Relaxed structures: PbZrNAs

In PbZrNAs, every As atom was replaced by Sb or Bi. Each began in the structure of PbZrNAs, and the atoms and the lattice relaxed within its symmetry.

PbZrNAs (P3m1), unstable to distortion according to a learned potential, relaxed in PBE (VASP):
{"group": "P3m1", "cell": {"a": 3.492, "c": 8.752}, "sites": [["As", "1b", "1/3", "2/3", 0.7906], ["N", "1a", 0, 0, 0.4288], ["Pb", "1a", 0, 0, 0.0572], ["Zr", "1b", "1/3", "2/3", 0.4834]]}

PbZrNSb (P3m1), held on the lattice of PbZrNAs, relaxed in PBE (VASP):
{"group": "P3m1", "cell": {"a": 3.492, "c": 8.755}, "sites": [["N", "1a", 0, 0, 0.4096], ["Pb", "1a", 0, 0, 0.1039], ["Sb", "1b", "1/3", "2/3", 0.7888], ["Zr", "1b", "1/3", "2/3", 0.4577]]}
